Crystal record: La2AsSe (P4/mmm)

The starting structure is a calculated one from the Alexandria database (agm003186242).

Method
The geometry is from r2SCAN (our DFT code, 500 eV cutoff) under symmetry constraints. Values from PBEsol (our DFT code) follow a separate relaxation.

Computing times, on virtual CPUs of a shared AMD EPYC server
Method | k-points | One run
r2SCAN (our DFT code) | 9×9×6 | 27 s on 1 CPU
PBEsol (our DFT code) | 9×9×6 | 24 s on 1 CPU
r2SCAN+D3(BJ) (GPAW) | 9×9×6 | not given
HSE06 (our DFT code) | 7×7×5 | 64 s on 2 CPUs
One run is the wall time to compute the 4-atom cell from scratch, at fixed geometry with those k-points, plus any analysis of its bands, orbitals and charges, which differs between methods.

The plasma energy is the unscreened one, from the bands' slopes on the Fermi surface, which was sampled on a fine grid of its own, and not on the k-mesh. It is not the plasmon's energy, which is shifted by transitions between bands. Among metals that have been measured, Drude fits to optical data mostly come within 10% of such values for simple and noble metals. They are up to about 40% lower for transition metals and their compounds, and lower still for strongly correlated ones. The mean over directions is a root mean square. The resistivity is only the part that phonons cause in a perfect, ordered crystal, by the Boltzmann equation with harmonic phonons and no thermal expansion. In tests, half of 74 compounds measured 1.1 to 2 times r2SCAN's value, or 1.2 to 2.1 times PBEsol's, in part from their defects. A quarter measured more, carbides often several times as much, and a few about a third less than was computed. The mean over directions is the inverse of the mean conductivity, and is near a polycrystal's value.

Structure
Tetragonal, P4/mmm (No. 123), with a = 4.351 Å, c = 6.137 Å
As 1b (0, 0, 1/2)
Se 1c (1/2, 1/2, 0)
La 1a (0, 0, 0), 1d (1/2, 1/2, 1/2)

Properties
Formation energy (eV/atom): r2SCAN gives −2.101, PBEsol gives −1.829
Volume per atom (Å³): r2SCAN gives 29.05, PBEsol gives 27.84
Resistivity from phonons at 300 K (mean over directions), in μΩ cm: r2SCAN gives 20.9, PBEsol gives 19.5
Drude plasma energy (mean over directions), in eV: r2SCAN gives 4.07, PBEsol gives 4.06

It has no band gap in r2SCAN. It has none in HSE06 either.

Stability
At 0 K, r2SCAN finds no imaginary vibration in a supercell of 72 atoms.